Relaxed structures: La3Co7Ga2

In La3Co7Ga2, one Ga atom in 6 was replaced by Si or Hg. All runs used one cell of 36 atoms, in which the atoms and the lattice relaxed.

La3Co7Ga2 (C2/m), spin-polarized, relaxed in PBEsol:
{"group": "C2/m", "cell": {"a": 8.999, "b": 5.196, "c": 8.282, "beta": 111.23}, "sites": [["Co", "2d", 0, 0.5, 0.5], ["Co", "4i", 0.0789, 0.5, 0.2472], ["Co", "8j", 0.1659, 0.2552, 0.7528], ["Ga", "4i", 0.1676, 0.5, 0.0028], ["La", "2a", 0, 0, 0], ["La", "4i", 0.1393, 0, 0.4178]]}

Si substituting for Ga in La3Co7Ga2 (C2/m), 1 in 6, spin-polarized, relaxed in PBEsol:
36
Lattice="2.6025 1.5026 7.6645 -7.8103 -4.5093 0.0012 7.8106 -4.5098 -0.0006" pbc="T T T"
Ga -2.605 -7.46 0.033
Ga -5.251 -3.032 0.026
Ga 0.047 -3.035 0.032
La -0.032 -0.019 0.043
Co 5.213 -4.57 1.803
Co -3.853 -2.225 1.806
Co -1.351 -2.22 1.804
Co -1.265 -6.752 1.911
Co 1.27 -6.758 1.915
Co 0 -4.555 1.91
Co -5.217 -4.54 1.915
Co 1.33 -2.229 1.91
Co 3.866 -2.233 1.909
La -2.609 -4.506 3.179
La 2.604 -4.517 3.179
La 0 0 3.27
Co -2.6 -1.501 3.804
Co 0 -6.019 3.855
Co 2.598 -1.501 3.854
La -0.008 -3.009 4.435
La 5.201 -3.012 4.435
La -5.194 -2.999 4.475
Co 3.94 -5.271 5.75
Co -1.282 -5.283 5.76
Co 1.278 -5.28 5.763
Co -2.595 -2.971 5.75
Co 2.595 -2.979 5.76
Co -1.32 -0.762 5.847
Co 3.877 -0.763 5.763
Co 7.81 -2.989 5.862
Co 1.317 -0.761 5.862
Ga -2.605 -4.502 7.644
Ga 2.609 -4.514 7.643
La 0.003 -2.974 7.637
La 5.237 -3.02 7.636
Si -0.005 -0.003 7.628

Si substituting for Ga in La3Co7Ga2 (C2/m), 1 in 6, spin-polarized, relaxed in r2SCAN (doubtful):
36
Lattice="2.6011 1.5017 8.0855 -7.9194 -4.5723 0.0526 7.8866 -4.5155 -0.0263" pbc="T T T"
La -0.018 -0.01 0.031
Ga -5.313 -3.068 0.129
Ga 0.008 -3.05 0.108
Ga 5.249 -2.984 0.082
Co 5.255 -4.614 1.91
Co -3.886 -2.243 1.94
Co -1.401 -2.23 1.936
Co -1.276 -6.799 2.016
Co 1.238 -6.79 2.007
Co -5.294 -4.62 2.033
Co -0.015 -4.613 1.997
Co 1.361 -2.221 1.99
Co 3.884 -2.222 1.97
La -2.649 -4.552 3.388
La 2.62 -4.534 3.362
La -0.021 -0.012 3.452
Co -0.033 -6.081 4.095
Co -2.651 -1.53 4.073
Co 2.604 -1.504 4.069
La -5.289 -3.054 4.742
La -0.047 -3.062 4.701
La 5.211 -3.025 4.674
Co -1.328 -5.367 6.136
Co 1.201 -5.363 6.122
Co 3.96 -5.334 6.108
Co -2.672 -2.991 6.134
Co 2.575 -2.981 6.109
Co 3.843 -0.794 6.096
Co 7.856 -3.001 6.164
Co -1.381 -0.797 6.209
Co 1.297 -0.784 6.191
Ga -2.686 -4.569 8.028
Ga 2.587 -4.558 8.002
Si -0.03 -0.018 7.989
La -0.049 -3.034 8.084
La 5.235 -3.041 8.058

Hg substituting for Ga in La3Co7Ga2 (C2/m), 1 in 6, spin-polarized, relaxed in PBEsol:
36
Lattice="2.6001 1.5011 7.7988 -7.8037 -4.5055 0.0016 7.8042 -4.5064 -0.0008" pbc="T T T"
Ga -5.172 -2.986 0.02
Ga -0.026 -2.982 0.014
Ga 5.209 -3.038 0.013
La -2.607 -4.55 0.061
La 2.56 -4.489 0.06
Co -1.28 -6.73 1.912
Co 1.269 -6.733 1.901
Co -5.196 -4.547 1.902
Co 0.004 -4.524 1.91
Co 1.336 -2.25 1.911
Co 3.888 -2.241 1.909
Co 5.181 -4.477 2.05
Co -3.931 -2.27 2.036
Co -1.286 -2.287 2.051
La -0.024 -0.014 3.17
La -2.593 -4.508 3.303
La 2.604 -4.498 3.302
Co 0 -5.988 3.857
Co -2.626 -1.516 3.939
Co 2.619 -1.512 3.856
La -5.242 -3.026 4.508
La 0.014 -2.994 4.591
La 5.218 -2.997 4.59
Co 7.803 -2.924 5.751
Co -1.365 -0.788 5.777
Co 1.37 -0.792 5.752
Co -1.259 -5.259 5.884
Co 1.268 -5.264 5.877
Co 3.916 -5.288 5.893
Co -2.621 -2.977 5.894
Co 2.62 -2.967 5.883
Co 3.879 -0.777 5.876
La -5.146 -2.971 7.718
Ga 2.592 -4.497 7.772
Hg 0.015 0.008 7.783
Ga 5.205 -0.013 7.771

Hg substituting for Ga in La3Co7Ga2 (C2/m), 1 in 6, spin-polarized, relaxed in r2SCAN (doubtful):
36
Lattice="2.6424 1.5256 8.3194 -7.939 -4.5836 0.0053 7.9429 -4.5905 -0.0027" pbc="T T T"
La -2.647 -4.581 0.041
La 2.652 -4.593 0.038
La -0.009 -0.005 0.032
Ga 0 -6.118 0.11
Ga -5.326 -3.075 0.146
Ga 0.032 -3.077 0.143
Ga 5.294 -3.024 0.14
Ga 2.644 -1.532 0.107
Co 5.295 -4.627 2.016
Co -3.919 -2.263 2.021
Co -1.355 -2.275 2.018
Co -1.309 -6.858 2.077
Co 1.295 -6.883 2.074
Co -5.31 -4.611 2.076
Co 0.015 -4.623 2.075
Co 1.349 -2.295 2.075
Co 3.946 -2.266 2.072
La -2.644 -4.579 3.49
La 2.655 -4.59 3.487
La -0.001 -0.001 3.516
Co 0.003 -6.135 4.021
Co -2.63 -1.519 3.985
Co 2.631 -1.52 4.019
La 0.007 -3.1 4.797
La -5.26 -3.037 4.802
La 5.262 -3.034 4.794
Co 7.943 -2.581 6.124
Co -1.754 -1.013 6.12
Co 1.74 -1.005 6.127
Co -1.364 -5.288 6.372
Co 1.365 -5.286 6.369
Co 3.888 -5.347 6.366
Co -2.683 -3.133 6.369
Co 2.682 -3.128 6.37
Co 4.047 -0.765 6.366
Hg -0.011 -0.006 7.928
